Ti4Ir2Si3Ge (Immm)

This crystal was modelled from Ti2PdSi2 (P4/mbm) by replacing 25% of the Si by Ge in an ordered pattern, then replacing Pd by Ir, then rearranging the Ge and Si atoms into a pattern of space group Immm.

Method
We optimised the atoms and lattice with plane-wave r2SCAN in our DFT code, keeping the symmetry. We then ran the hybrid HSE06 (our DFT code) and the hybrid HSE12+SOC (our DFT code) on the result. For comparison we relaxed it with PBEsol (our DFT code).

Computing times, on virtual CPUs of a shared AMD EPYC server
Method | k-points | One run
r2SCAN (our DFT code) | 5×5×5 | 2.3 min on 1 CPU
r2SCAN (GPAW) | 5×5×5 | not given
PBEsol (our DFT code) | 5×5×5 | 83 s on 1 CPU
r2SCAN+SOC (our DFT code) | 5×5×5 | 2 min on 4 CPUs
TASK (VASP) | 5×5×5 | not given
HSE06 (our DFT code) | 5×5×5 | 2 min on 8 CPUs
HSE12+SOC (our DFT code) | 5×5×5 | 12 min on 16 CPUs
One run is the wall time to compute the 20-atom cell from scratch, at fixed geometry with those k-points, plus any analysis of its bands, orbitals and charges, which differs between methods.

HSE06 tends to make a metal's bands too wide and its moments too large, so a GGA is often nearer to measurement. HSE12+SOC tends to make a metal's bands too wide and its moments too large, so a GGA is often nearer to measurement. HSE12 is a refit of the screened hybrid HSE06, with more exact exchange. The density of states is a broadened average over interpolated bands, and can be 20% or more from the value at the Fermi level itself. The k-mesh alone can make changes of about 3% in the density of states, so its trend here is hardly resolved.

Properties
Method | Formation energy (eV/atom) | Volume per atom (Å³) | Density of states within 0.4 eV of E_F (states/eV per atom)
r2SCAN | −0.899 | 14.81 | 0.49
HSE06 | n/a | n/a | 0.31
PBEsol | −0.898 | 14.60 | 0.56
HSE12+SOC | n/a | n/a | 0.26

It has no band gap in r2SCAN, and the states at the Fermi level are mainly Ti d. It has none in HSE06 or HSE12+SOC either.

Stability
At 0 K, the machine-learned potential PET-OMat-S finds no imaginary vibration at the zone centre.

Structure
data_Ti4Ir2Si3Ge
_symmetry_space_group_name_H-M 'Immm'
_symmetry_Int_Tables_number 71
_cell_length_a 7.837
_cell_length_b 8.663
_cell_length_c 8.728
_cell_angle_alpha 90
_cell_angle_beta 90
_cell_angle_gamma 90
loop_
_atom_site_label
_atom_site_fract_x
_atom_site_fract_y
_atom_site_fract_z
Ge1 0 0.1409 0
Si1 0.5 0.1356 0
Si2 0 0.5 0.1361
Si3 0 0 0.3628
Ti1 0.2519 0.3385 0
Ti2 0.2527 0 0.1659
Ir1 0 0.2524 0.2565